Relaxed structures: MoS2

One point defect at a time was put into strained MoS2: S vacancy; S interstitial. The perfect cell has 24 atoms. Its lattice was held, and the atoms relaxed.

A neutral S vacancy in MoS2 (P63/mmc), under +0.75% of biaxial strain in the (0001) plane, 24-atom cell, relaxed in PBE+D3(BJ) (VASP):
{"group": "P3m1", "cell": {"a": 6.346, "c": 12.042}, "sites": [["Mo", "1a", 0, 0, 0.2506], ["Mo", "1c", "2/3", "1/3", 0.7497], ["Mo", "3d", 0.0001, 0.5, 0.2508], ["Mo", "3d", 0.1645, 0.3289, 0.7492], ["S", "1a", 0, 0, 0.8767], ["S", "1c", "2/3", "1/3", 0.1215], ["S", "1c", "2/3", "1/3", 0.3801], ["S", "3d", 0.0064, 0.5032, 0.878], ["S", "3d", 0.1664, 0.3328, 0.3801], ["S", "3d", 0.1667, 0.3334, 0.1214], ["S", "3d", 0.5013, 0.0025, 0.6207]]}

A neutral S interstitial in MoS2 (P63/mmc), under +0.75% of biaxial strain in the (0001) plane, 24-atom cell, relaxed in PBE+D3(BJ) (VASP):
25
Lattice="6.3459 0 0 -3.1729 5.4957 0 0 0 12.042" pbc="T T T"
S 2.383 0.447 1.205
S 5.565 0.464 1.204
S 0.787 3.222 1.204
S 3.989 3.228 1.205
Mo 0.823 1.399 2.725
Mo 3.948 1.397 2.715
Mo 2.385 4.103 2.725
Mo -0.786 4.13 2.775
S 5.543 0.476 4.159
S 2.39 0.486 4.313
S 0.811 3.208 4.325
S 3.958 3.202 4.313
S -3.142 5.49 6.032
S -0.732 2.288 7.745
S 2.415 2.283 7.734
S 0.837 5.005 7.745
S -2.32 5.016 7.901
Mo 0.841 1.389 9.335
Mo 4.011 1.361 9.284
Mo -0.722 4.094 9.343
Mo 2.402 4.092 9.335
S -0.764 2.264 10.854
S 2.439 2.268 10.856
S -2.339 5.027 10.855
S 0.842 5.044 10.854
